Relaxed structures from a DFT study of O on Se's site in As2Se3 (P21/c)

They can include metastable forms and reference structures, such as a clean host or a free molecule. Learned potentials proposed many of the starting structures, and made any amorphous part.

A periodic cell (As48OSe71), relaxed in r2SCAN+rVV10:
120
Lattice="0.1042 9.9959 12.0943 -0.1042 9.9959 -12.0943 -12.9675 9.9959 -0.0064" pbc="T T T"
Se -2.502 12.06 -10.583
Se -6.453 15.883 -10.246
As -11.407 18.016 -9.313
As -3.884 13.096 -8.84
Se -0.196 10.917 -7.884
Se -4.474 10.956 -7.89
Se -12.784 17.011 -7.556
Se -8.481 17.004 -7.541
Se -6.673 13.803 -7.215
Se -2.322 13.846 -7.129
As -6.004 11.755 -6.166
As -10.337 21.746 -6.166
As -1.679 11.765 -6.138
As -11.389 18.245 -5.953
As -2.72 8.247 -5.942
As -7.084 18.234 -5.943
Se -2.073 6.201 -4.879
Se -10.737 16.199 -4.888
Se -6.444 16.192 -4.875
O -2.116 16.831 -4.806
Se -8.944 12.977 -4.571
Se -4.624 12.989 -4.559
Se -0.282 13.01 -4.559
Se -8.936 22.969 -4.568
Se -4.221 9.093 -4.21
Se -12.885 19.091 -4.216
Se -8.574 19.094 -4.211
Se -4.261 19.089 -4.204
As -0.831 16.949 -3.536
As -4.806 6.978 -3.202
As -0.502 6.976 -3.207
As -9.161 16.971 -3.217
As -4.856 16.962 -3.225
As -10.359 11.973 -2.849
As -6.02 11.956 -2.837
As -1.694 11.991 -2.843
As -10.345 21.968 -2.837
As -6.013 21.973 -2.83
Se -10.944 14.089 -1.85
Se -2.294 14.106 -1.854
Se -2.298 4.103 -1.839
Se -6.622 14.071 -1.844
Se -10.936 24.089 -1.849
Se -1.963 17.982 -1.582
Se -6.199 7.984 -1.46
Se -1.911 7.981 -1.472
Se -10.563 17.982 -1.482
Se -6.228 17.972 -1.493
Se -0.145 1.207 -1.183
Se -8.786 11.195 -1.181
Se -4.435 11.19 -1.17
Se -0.128 11.195 -1.175
Se -8.765 21.189 -1.176
Se -4.432 21.204 -1.161
As -3.8 3.268 -0.101
As -12.458 13.246 -0.126
As -8.13 13.235 -0.114
As -3.8 13.25 -0.128
As -12.443 23.24 -0.126
As -8.116 23.238 -0.12
As -0.556 16.73 0.006
As -0.515 6.75 0.126
As -4.819 6.75 0.15
As -9.174 16.741 0.115
As -4.827 16.748 0.115
As -9.176 26.731 0.107
Se -12.874 28.765 1.091
Se -8.514 8.79 1.159
Se -4.166 8.78 1.246
Se -12.843 18.796 1.183
Se -8.522 18.79 1.172
Se -4.186 18.798 1.165
Se -11.072 12.012 1.477
Se -6.732 12.003 1.479
Se -2.404 12.023 1.472
Se -11.049 22.006 1.472
Se -6.72 22.009 1.482
Se -10.678 15.896 1.842
Se -6.341 15.911 1.84
Se -2.038 15.89 1.776
Se -10.694 25.887 1.82
Se -1.994 5.892 1.872
As -6.95 8.004 2.835
As -11.265 18.015 2.844
As -6.936 18.027 2.838
As -2.595 18.006 2.809
As -2.574 7.995 2.901
As -12.466 13.032 3.208
As -8.139 13.012 3.206
As -3.817 13.021 3.201
As -12.458 23.016 3.197
As -8.134 23.014 3.206
Se -8.729 10.895 4.202
Se -4.4 10.901 4.202
Se -0.078 10.903 4.202
Se -8.727 20.898 4.202
Se -4.006 17.012 4.549
Se -12.651 17.008 4.588
Se -8.333 17.014 4.569
Se -3.93 6.974 4.683
Se -10.872 13.797 4.864
Se -6.558 13.79 4.87
Se -2.24 13.798 4.867
Se -10.88 23.797 4.862
As -5.905 11.745 5.93
As -1.584 11.753 5.926
As -10.238 21.748 5.923
As -11.228 18.24 6.162
As -6.94 18.246 6.171
As -2.561 8.246 6.255
Se -10.585 16.181 7.207
Se -6.288 16.198 7.23
Se -4.513 12.985 7.526
Se -0.2 12.995 7.523
Se -12.728 19.071 7.897
Se -8.454 19.083 7.898
As -9.035 16.956 8.886
As -1.614 11.983 9.245
Se -6.508 14.096 10.25
Se -10.496 17.924 10.595

A periodic cell (As48OSe71, charge -2), relaxed in r2SCAN+rVV10:
120
Lattice="0.1042 9.9959 12.0943 -0.1042 9.9959 -12.0943 -12.9675 9.9959 -0.0064" pbc="T T T"
Se -2.425 12.106 -10.616
Se -6.533 15.88 -10.213
As -11.519 18.003 -9.295
As -3.804 13.288 -8.924
Se -0.213 10.901 -7.865
Se -4.152 10.753 -7.625
Se -12.881 16.985 -7.54
Se -8.572 16.999 -7.52
Se -4.108 16.972 -7.371
Se -6.432 13.695 -7.233
Se -2.255 13.896 -7.248
As -1.779 11.743 -6.16
As -10.38 21.76 -6.162
As -5.773 11.574 -6.139
As -2.886 8.318 -5.979
As -11.503 18.267 -5.952
As -7.173 18.233 -5.938
Se -10.851 16.221 -4.868
Se -6.547 16.187 -4.868
Se -2.231 6.187 -4.829
O -2.181 16.866 -4.795
Se -8.847 12.984 -4.598
Se -0.273 13.048 -4.574
Se -8.926 22.963 -4.587
Se -4.508 12.979 -4.525
Se -0.069 9.112 -4.267
Se -4.388 9.061 -4.246
Se -8.661 19.096 -4.204
Se -4.342 19.097 -4.201
As -0.881 16.965 -3.537
As -4.825 6.889 -3.158
As -0.648 6.964 -3.225
As -9.262 16.981 -3.209
As -4.944 16.966 -3.237
As -10.282 11.995 -2.88
As -1.636 12.015 -2.876
As -5.932 11.962 -2.84
As -10.322 21.98 -2.835
As -5.961 21.972 -2.826
Se -2.206 4.132 -1.912
Se -10.881 14.089 -1.85
Se -6.565 14.062 -1.816
Se -2.246 14.1 -1.799
Se -10.882 24.093 -1.816
Se -2.018 17.992 -1.588
Se -1.999 7.991 -1.452
Se -10.618 18.001 -1.453
Se -6.293 17.975 -1.491
Se -6.244 7.95 -1.435
Se -0.065 1.195 -1.241
Se -8.721 11.171 -1.217
Se -4.386 11.156 -1.154
Se -0.064 11.189 -1.2
Se -8.727 21.175 -1.189
Se -4.339 21.226 -1.201
As -3.689 3.288 -0.119
As -12.441 13.226 -0.143
As -8.1 13.197 -0.116
As -3.757 13.207 -0.103
As -12.396 23.212 -0.113
As -8.048 23.205 -0.093
As -0.62 16.735 0.009
As -0.58 6.772 0.098
As -9.213 16.748 0.116
As -4.871 16.757 0.101
As -9.226 26.733 0.121
As -4.881 6.713 0.167
Se -0.017 18.774 1.122
Se -8.605 8.793 1.187
Se -12.88 18.794 1.211
Se -8.546 18.773 1.215
Se -4.272 18.805 1.181
Se -4.231 8.733 1.29
Se -11.078 11.99 1.473
Se -6.718 11.956 1.486
Se -2.347 11.978 1.488
Se -10.969 21.995 1.468
Se -6.588 22 1.457
Se -2.097 5.776 1.846
Se -10.719 15.862 1.827
Se -6.383 15.863 1.807
Se -2.119 15.873 1.762
Se -10.772 25.891 1.817
As -11.308 17.975 2.841
As -2.714 17.965 2.839
As -2.624 7.878 2.9
As -7.038 8.001 2.854
As -6.953 17.962 2.864
As -12.508 13.022 3.207
As -8.13 12.973 3.206
As -3.753 12.979 3.214
As -12.358 22.999 3.2
As -7.935 22.999 3.237
Se -8.758 10.873 4.217
Se -4.354 10.863 4.219
Se 0.004 10.884 4.187
Se -8.595 20.863 4.209
Se -4.1 16.912 4.549
Se -8.342 16.942 4.588
Se -12.68 16.978 4.609
Se -10.874 13.802 4.836
Se -10.765 23.769 4.846
Se -6.536 13.762 4.855
Se -2.179 13.776 4.868
As -5.884 11.718 5.922
As -1.487 11.735 5.918
As -10.115 21.719 5.904
As -11.238 18.199 6.164
As -6.904 18.177 6.183
As -2.631 8.264 6.254
Se -10.62 16.154 7.242
Se -6.326 16.116 7.299
Se -4.483 12.955 7.5
Se -0.091 12.987 7.477
Se -12.739 19.071 7.888
Se -8.448 19.057 7.885
As -9.053 16.95 8.901
As -1.529 12.009 9.199
Se -6.48 14.094 10.251
Se -10.531 17.929 10.595

A periodic cell (As24OSe35), relaxed in HSE06:
60
Lattice="0 9.9959 0 0.1042 0 12.0943 12.9675 0 0.0064" pbc="T T T"
As 12.424 6.731 0.036
As 3.775 6.738 0.123
As 8.152 6.74 0.181
Se 0.086 8.768 1.107
Se 4.421 8.777 1.174
Se 8.797 8.765 1.257
Se 1.891 2.043 1.485
Se 6.236 2.045 1.492
Se 10.563 2.088 1.524
Se 2.239 5.918 1.812
Se 10.953 5.905 1.801
Se 6.593 5.927 1.85
As 1.648 8.021 2.789
As 5.987 8.022 2.84
As 10.407 7.982 2.877
As 0.513 3.05 3.21
As 4.844 3.032 3.216
As 9.203 3.109 3.263
Se 4.246 0.931 4.205
Se 8.62 0.988 4.22
Se 12.89 0.952 4.212
Se 0.309 7.033 4.564
Se 4.611 7.024 4.569
Se 9.084 6.98 4.665
Se 2.084 3.798 4.872
Se 6.392 3.798 4.891
Se 10.751 3.849 4.965
As 2.728 1.753 5.906
As 7.078 1.761 5.917
As 11.406 1.782 5.941
As 1.722 8.217 6.163
As 6.004 8.208 6.183
As 10.418 8.224 6.273
Se 2.378 6.172 7.201
Se 6.651 6.176 7.236
O 10.97 6.825 7.299
Se 4.121 2.924 7.529
Se 8.445 2.947 7.549
Se 12.782 2.982 7.549
Se 0.238 9.034 7.895
Se 4.499 9.042 7.892
Se 8.813 9.039 7.895
As 12.244 6.93 8.561
As 3.909 6.938 8.883
As 8.225 6.933 8.887
As 2.738 1.935 9.258
As 7.081 1.931 9.279
As 11.388 1.969 9.254
Se 2.152 4.037 10.249
Se 6.479 4.031 10.262
Se 10.795 4.062 10.263
Se 11.129 7.944 10.517
Se 2.492 7.911 10.595
Se 6.877 7.912 10.639
Se 4.299 1.18 10.929
Se 12.932 1.192 10.927
Se 8.65 1.188 10.954
As 0.625 3.231 11.952
As 4.954 3.222 11.964
As 9.281 3.244 11.977

A periodic cell (As24OSe35, charge -2), relaxed in HSE06:
60
Lattice="0 9.9959 0 0.1042 0 12.0943 12.9675 0 0.0064" pbc="T T T"
As 3.727 6.775 0.112
As 8.054 6.712 0.161
Se 12.926 8.796 1.127
Se 4.374 8.788 1.211
Se 8.681 8.717 1.275
Se 1.947 2.047 1.471
Se 6.412 2.019 1.482
Se 10.75 2.196 1.478
Se 10.78 5.753 1.737
Se 2.164 5.938 1.773
Se 6.497 5.885 1.837
As 1.546 8.04 2.751
As 10.241 7.806 2.883
As 5.93 7.974 2.867
As 9.356 3.323 3.147
As 0.558 3.053 3.205
As 5.087 3.01 3.26
Se 4.382 0.911 4.226
Se 12.934 0.946 4.203
Se 0.24 7.026 4.539
Se 9.006 0.661 4.619
Se 4.553 6.971 4.587
Se 8.921 6.845 4.674
Se 2.191 3.785 4.83
Se 6.711 3.661 4.863
Se 10.87 3.897 4.856
As 2.829 1.756 5.89
As 11.417 1.788 5.922
As 7.358 1.572 5.979
As 1.617 8.253 6.131
As 6.002 8.162 6.165
As 10.188 8.258 6.215
Se 2.277 6.222 7.209
Se 6.571 6.119 7.262
O 10.733 6.83 7.331
Se 4.235 2.935 7.498
Se 12.936 3.074 7.46
Se 8.613 2.981 7.568
Se 8.587 9.045 7.83
Se 13.024 9.065 7.777
Se 4.489 9.051 7.857
As 12.047 6.937 8.508
As 8.138 6.917 8.907
As 3.845 6.971 8.862
As 11.541 2.087 9.145
As 2.846 1.986 9.24
As 7.271 1.986 9.297
Se 10.978 4.177 10.179
Se 2.297 4.073 10.279
Se 6.571 4.06 10.29
Se 11.017 7.996 10.481
Se 6.771 7.908 10.64
Se 2.463 7.966 10.584
Se 13.052 1.23 10.832
Se 4.415 1.179 10.893
Se 8.855 1.28 10.959
As 0.694 3.239 11.931
As 5.078 3.186 11.993
As 9.504 3.351 11.968
As 12.393 6.776 12.084

A periodic cell (As24OSe35, charge +2), relaxed in HSE06:
60
Lattice="0 9.9959 0 0.1042 0 12.0943 12.9675 0 0.0064" pbc="T T T"
As 8.091 6.742 0.111
As 4.12 6.582 0.397
As 12.562 6.562 0.393
Se 4.346 8.859 1.131
Se 0.213 8.679 1.243
Se 8.739 8.738 1.19
Se 1.878 1.928 1.51
Se 6.25 1.993 1.503
Se 10.561 2.051 1.541
Se 6.232 6.047 1.701
Se 10.876 5.847 1.959
Se 2.529 5.864 2.032
As 1.84 8.023 2.879
As 10.326 7.989 2.855
As 5.892 8.215 2.871
As 0.497 2.966 3.211
As 4.831 2.991 3.202
As 9.23 3.138 3.256
Se 4.288 0.898 4.228
Se 8.564 1.055 4.242
Se 12.809 0.909 4.253
Se 0.363 6.923 4.476
Se 4.6 7.133 4.593
Se 8.969 7.059 4.668
Se 2.088 3.718 4.851
Se 6.343 3.871 4.857
Se 10.777 3.897 4.946
As 2.725 1.699 5.918
As 7.041 1.871 5.943
As 11.371 1.843 5.972
As 10.132 8.676 5.986
As 1.695 7.992 6.13
As 5.992 8.327 6.223
O 11.341 7.526 6.842
Se 2.443 6 7.174
Se 6.569 6.239 7.223
Se 4.097 2.918 7.521
Se 8.44 3.046 7.556
Se 12.806 2.954 7.58
Se 12.643 8.45 7.629
Se 4.392 9.107 7.849
Se 8.763 9.126 7.908
As 8.246 6.942 8.789
As 3.825 7.006 8.867
As 2.714 1.937 9.244
As 7.093 1.981 9.269
As 11.379 1.954 9.271
As 0.203 6.743 9.312
Se 2.016 8.09 10.154
Se 2.17 4.005 10.331
Se 6.445 4.044 10.302
Se 10.839 4.045 10.292
Se 6.915 7.937 10.559
Se 11.447 7.701 10.73
Se 4.316 1.142 10.864
Se 12.91 1.113 10.935
Se 8.652 1.203 10.936
As 0.615 3.126 11.987
As 4.947 3.144 11.981
As 9.306 3.234 11.991

A periodic cell (As24OSe35, charge +1, net moment 1 μB), relaxed in HSE06:
60
Lattice="0 9.9959 0 0.1042 0 12.0943 12.9675 0 0.0064" pbc="T T T"
As 3.904 6.709 0.147
As 8.178 6.721 0.17
As 12.526 6.634 0.32
Se 8.828 8.791 1.15
Se 0.217 8.737 1.198
Se 4.473 8.789 1.15
Se 1.855 1.957 1.515
Se 6.237 2.049 1.511
Se 10.521 2.116 1.548
Se 2.405 5.902 1.869
Se 6.629 5.959 1.873
Se 10.935 5.908 1.977
As 1.836 8.02 2.83
As 6.02 8.071 2.845
As 10.355 8.059 2.849
As 0.49 3.02 3.218
As 4.798 3.016 3.207
As 9.181 3.193 3.266
Se 4.253 0.908 4.213
Se 12.775 0.956 4.232
Se 8.546 1.082 4.215
Se 0.395 6.926 4.472
Se 4.626 7.065 4.568
Se 8.963 7.102 4.612
Se 2.066 3.752 4.883
Se 6.3 3.849 4.891
Se 10.74 3.952 4.943
As 2.716 1.708 5.91
As 7.015 1.833 5.932
As 11.325 1.879 5.944
As 10.091 8.721 5.954
As 1.671 7.982 6.181
As 5.998 8.262 6.193
O 11.297 7.557 6.736
Se 6.7 6.213 7.188
Se 2.352 6.027 7.305
Se 4.099 2.883 7.537
Se 8.406 3.009 7.55
Se 12.773 2.945 7.57
Se 12.577 8.442 7.64
Se 4.457 9.013 7.9
Se 8.755 9.147 7.912
As 8.293 6.959 8.819
As 3.969 6.894 8.898
As 12.807 6.653 9.244
As 2.748 1.872 9.27
As 7.053 1.963 9.273
As 11.336 1.963 9.261
Se 2.133 3.953 10.286
Se 6.44 4.049 10.273
Se 10.789 4.058 10.275
Se 2.581 7.868 10.624
Se 6.925 7.876 10.594
Se 11.308 7.771 10.713
Se 4.332 1.15 10.929
Se 12.865 1.11 10.921
Se 8.621 1.212 10.946
As 0.594 3.122 11.969
As 4.94 3.199 11.977
As 9.253 3.26 11.982

A periodic cell (As24OSe35), relaxed in DD-RSH-CAM:
60
Lattice="0 9.9959 0 0.1042 0 12.0943 12.9675 0 0.0064" pbc="T T T"
As 12.423 6.733 0.034
As 3.776 6.74 0.124
As 8.153 6.742 0.184
Se 0.085 8.769 1.106
Se 4.42 8.778 1.175
Se 8.797 8.765 1.261
Se 1.889 2.041 1.485
Se 6.234 2.045 1.491
Se 10.563 2.088 1.524
Se 2.24 5.919 1.811
Se 10.953 5.907 1.8
Se 6.592 5.929 1.85
As 1.646 8.021 2.787
As 5.985 8.023 2.841
As 10.407 7.981 2.879
As 0.515 3.05 3.209
As 4.846 3.031 3.216
As 9.203 3.109 3.262
Se 4.245 0.932 4.206
Se 8.62 0.99 4.221
Se 12.89 0.954 4.212
Se 0.31 7.032 4.562
Se 4.612 7.022 4.57
Se 9.09 6.976 4.668
Se 2.085 3.799 4.87
Se 6.392 3.8 4.89
Se 10.751 3.849 4.962
As 2.728 1.755 5.905
As 7.078 1.764 5.916
As 11.406 1.784 5.939
As 1.721 8.213 6.164
As 6.005 8.205 6.185
As 10.422 8.221 6.279
Se 2.377 6.17 7.202
Se 6.651 6.174 7.237
O 10.97 6.839 7.304
Se 4.12 2.926 7.528
Se 8.444 2.949 7.549
Se 12.781 2.982 7.548
Se 0.237 9.033 7.894
Se 4.499 9.04 7.891
Se 8.816 9.034 7.895
As 12.236 6.933 8.557
As 3.907 6.938 8.883
As 8.221 6.932 8.889
As 2.74 1.935 9.258
As 7.082 1.931 9.279
As 11.389 1.97 9.254
Se 2.152 4.035 10.25
Se 6.479 4.029 10.262
Se 10.795 4.061 10.265
Se 11.128 7.945 10.513
Se 2.494 7.913 10.596
Se 6.876 7.91 10.642
Se 4.3 1.178 10.927
Se 12.932 1.19 10.926
Se 8.651 1.186 10.953
As 0.626 3.228 11.951
As 4.954 3.219 11.962
As 9.281 3.241 11.976

A periodic cell (As24OSe35, charge -2), relaxed in DD-RSH-CAM:
60
Lattice="0 9.9959 0 0.1042 0 12.0943 12.9675 0 0.0064" pbc="T T T"
As 3.727 6.777 0.112
As 8.05 6.711 0.164
Se 12.924 8.796 1.126
Se 4.373 8.788 1.213
Se 8.68 8.714 1.279
Se 1.946 2.045 1.471
Se 6.41 2.017 1.482
Se 10.749 2.193 1.478
Se 10.782 5.755 1.737
Se 2.163 5.94 1.771
Se 6.494 5.884 1.841
As 1.545 8.04 2.749
As 10.242 7.805 2.885
As 5.926 7.973 2.869
As 0.561 3.052 3.205
As 9.356 3.314 3.151
As 5.091 3.012 3.26
Se 4.386 0.912 4.228
Se 12.934 0.947 4.203
Se 0.242 7.024 4.538
Se 9.004 0.673 4.612
Se 4.552 6.968 4.589
Se 8.93 6.842 4.68
Se 2.191 3.784 4.831
Se 6.714 3.668 4.858
Se 10.871 3.897 4.857
As 2.832 1.755 5.889
As 11.418 1.79 5.922
As 7.357 1.577 5.977
As 1.618 8.25 6.131
As 6.001 8.16 6.165
As 10.198 8.251 6.226
Se 2.278 6.221 7.21
Se 6.567 6.117 7.264
O 10.735 6.856 7.339
Se 4.236 2.935 7.498
Se 12.935 3.077 7.459
Se 8.611 2.982 7.566
Se 8.585 9.044 7.821
Se 13.026 9.063 7.779
Se 4.489 9.049 7.857
As 12.037 6.942 8.502
As 8.132 6.916 8.908
As 3.844 6.971 8.862
As 11.543 2.087 9.143
As 2.849 1.985 9.239
As 7.273 1.986 9.296
Se 10.975 4.174 10.181
Se 2.298 4.07 10.279
Se 6.571 4.059 10.29
Se 11.015 8.001 10.474
Se 6.77 7.907 10.642
Se 2.465 7.968 10.584
Se 13.051 1.229 10.83
Se 4.415 1.177 10.892
Se 8.857 1.279 10.958
As 0.696 3.236 11.93
As 5.078 3.183 11.992
As 9.503 3.349 11.968
As 12.39 6.778 12.082

A periodic cell (As24OSe35, charge +2), relaxed in DD-RSH-CAM:
60
Lattice="0 9.9959 0 0.1042 0 12.0943 12.9675 0 0.0064" pbc="T T T"
As 8.09 6.743 0.112
As 4.118 6.586 0.397
As 12.563 6.565 0.39
Se 4.341 8.862 1.135
Se 0.215 8.68 1.243
Se 8.739 8.737 1.195
Se 1.876 1.925 1.51
Se 6.249 1.991 1.502
Se 10.561 2.048 1.54
Se 6.23 6.049 1.699
Se 10.88 5.848 1.958
Se 2.53 5.864 2.034
As 1.838 8.022 2.879
As 10.328 7.988 2.857
As 5.888 8.216 2.872
As 0.498 2.965 3.211
As 4.832 2.991 3.201
As 9.232 3.137 3.255
Se 4.288 0.899 4.227
Se 8.567 1.056 4.244
Se 12.807 0.91 4.254
Se 0.361 6.92 4.474
Se 4.602 7.132 4.594
Se 8.98 7.054 4.674
Se 2.089 3.718 4.849
Se 6.343 3.872 4.855
Se 10.778 3.898 4.943
As 2.724 1.7 5.918
As 7.042 1.873 5.942
As 11.371 1.845 5.972
As 10.142 8.672 5.99
As 1.688 7.989 6.131
As 5.992 8.326 6.224
O 11.345 7.548 6.841
Se 2.439 5.998 7.175
Se 6.569 6.238 7.224
Se 4.096 2.921 7.52
Se 8.438 3.049 7.555
Se 12.805 2.955 7.58
Se 12.638 8.449 7.626
Se 4.391 9.106 7.848
Se 8.774 9.12 7.91
As 8.244 6.938 8.792
As 3.82 7.006 8.867
As 2.715 1.937 9.243
As 7.096 1.98 9.268
As 11.381 1.954 9.271
As 0.197 6.743 9.309
Se 2.009 8.092 10.149
Se 2.169 4.003 10.332
Se 6.445 4.041 10.302
Se 10.839 4.043 10.293
Se 6.915 7.937 10.56
Se 11.446 7.705 10.731
Se 4.316 1.141 10.862
Se 12.911 1.112 10.934
Se 8.653 1.201 10.935
As 0.615 3.124 11.987
As 4.947 3.142 11.98
As 9.307 3.231 11.991

A periodic cell (As24OSe35, charge +1, net moment 1 μB), relaxed in DD-RSH-CAM:
60
Lattice="0 9.9959 0 0.1042 0 12.0943 12.9675 0 0.0064" pbc="T T T"
As 3.907 6.712 0.147
As 8.18 6.723 0.172
As 12.527 6.638 0.319
Se 0.217 8.738 1.2
Se 4.474 8.79 1.152
Se 8.829 8.792 1.15
Se 1.853 1.955 1.516
Se 6.235 2.048 1.51
Se 10.52 2.113 1.548
Se 2.406 5.905 1.869
Se 6.631 5.962 1.875
Se 10.938 5.909 1.979
As 1.836 8.019 2.832
As 6.018 8.072 2.847
As 10.354 8.058 2.849
As 0.491 3.022 3.219
As 4.798 3.017 3.207
As 9.185 3.188 3.266
Se 4.253 0.909 4.213
Se 12.773 0.958 4.23
Se 8.55 1.08 4.222
Se 0.394 6.921 4.468
Se 4.624 7.064 4.569
Se 8.967 7.098 4.614
Se 2.066 3.754 4.882
Se 6.3 3.851 4.889
Se 10.741 3.955 4.938
As 2.716 1.711 5.909
As 7.016 1.837 5.931
As 11.323 1.882 5.941
As 10.098 8.717 5.953
As 1.657 7.974 6.189
As 5.998 8.259 6.194
O 11.299 7.577 6.731
Se 6.701 6.211 7.188
Se 2.348 6.022 7.312
Se 4.098 2.886 7.536
Se 8.405 3.013 7.548
Se 12.773 2.946 7.569
Se 12.568 8.436 7.636
Se 4.456 9.012 7.897
Se 8.765 9.14 7.91
As 8.291 6.955 8.822
As 3.967 6.895 8.898
As 12.8 6.649 9.243
As 2.749 1.872 9.269
As 7.055 1.963 9.27
As 11.336 1.966 9.26
Se 2.13 3.95 10.286
Se 6.439 4.047 10.271
Se 10.787 4.057 10.277
Se 2.586 7.87 10.626
Se 6.925 7.876 10.594
Se 11.309 7.774 10.715
Se 4.333 1.15 10.926
Se 12.863 1.111 10.92
Se 8.621 1.212 10.944
As 0.593 3.12 11.971
As 4.939 3.197 11.976
As 9.253 3.258 11.983
